Relaxed structures: Ti2ZrNbGe2Si6

Biaxial strain was applied to Ti2ZrNbGe2Si6 in the (010) plane. Positive strain is tensile. Indices refer to the conventional cell of the ordered crystal (C222). The atoms and the rest of the lattice relaxed, so that the only stress is the imposed one.

Ti2ZrNbGe2Si6 (C222), -1.6% biaxial strain in the (010) plane, relaxed in PBEsol:
{"group": "C222", "cell": {"a": 4.82, "b": 8.755, "c": 8.292}, "sites": [["Ge", "4k", 0.25, 0.25, 0.5942], ["Nb", "2a", 0, 0, 0], ["Si", "4i", 0, 0, 0.3306], ["Si", "4j", 0, 0.5, 0.1579], ["Si", "4k", 0.25, 0.25, 0.9125], ["Ti", "4k", 0.25, 0.25, 0.2454], ["Zr", "2c", 0, 0.5, 0.5]]}

Ti2ZrNbGe2Si6 (C222), -0.8% biaxial strain in the (010) plane, relaxed in PBEsol:
{"group": "C222", "cell": {"a": 4.859, "b": 8.726, "c": 8.359}, "sites": [["Ge", "4k", 0.25, 0.25, 0.5944], ["Nb", "2a", 0, 0, 0], ["Si", "4i", 0, 0, 0.3304], ["Si", "4j", 0, 0.5, 0.1581], ["Si", "4k", 0.25, 0.25, 0.9125], ["Ti", "4k", 0.25, 0.25, 0.2452], ["Zr", "2c", 0, 0.5, 0.5]]}

Ti2ZrNbGe2Si6 (C222), +0.8% biaxial strain in the (010) plane, relaxed in PBEsol:
{"group": "C222", "cell": {"a": 4.937, "b": 8.67, "c": 8.494}, "sites": [["Ge", "4k", 0.25, 0.25, 0.5949], ["Nb", "2a", 0, 0, 0], ["Si", "4i", 0, 0, 0.3297], ["Si", "4j", 0, 0.5, 0.1587], ["Si", "4k", 0.25, 0.25, 0.9125], ["Ti", "4k", 0.25, 0.25, 0.2448], ["Zr", "2c", 0, 0.5, 0.5]]}

Ti2ZrNbGe2Si6 (C222), +1.6% biaxial strain in the (010) plane, relaxed in PBEsol:
{"group": "C222", "cell": {"a": 4.976, "b": 8.647, "c": 8.561}, "sites": [["Ge", "4k", 0.25, 0.25, 0.5952], ["Nb", "2a", 0, 0, 0], ["Si", "4i", 0, 0, 0.3292], ["Si", "4j", 0, 0.5, 0.1589], ["Si", "4k", 0.25, 0.25, 0.9125], ["Ti", "4k", 0.25, 0.25, 0.2445], ["Zr", "2c", 0, 0.5, 0.5]]}

Ti2ZrNbGe2Si6 (C222), +1.6% biaxial strain in the (010) plane, other dimensions held, relaxed in PBEsol:
{"group": "C222", "cell": {"a": 4.976, "b": 8.696, "c": 8.561}, "sites": [["Ge", "4k", 0.25, 0.25, 0.595], ["Nb", "2a", 0, 0, 0], ["Si", "4i", 0, 0, 0.3293], ["Si", "4j", 0, 0.5, 0.1587], ["Si", "4k", 0.25, 0.25, 0.9125], ["Ti", "4k", 0.25, 0.25, 0.2445], ["Zr", "2c", 0, 0.5, 0.5]]}
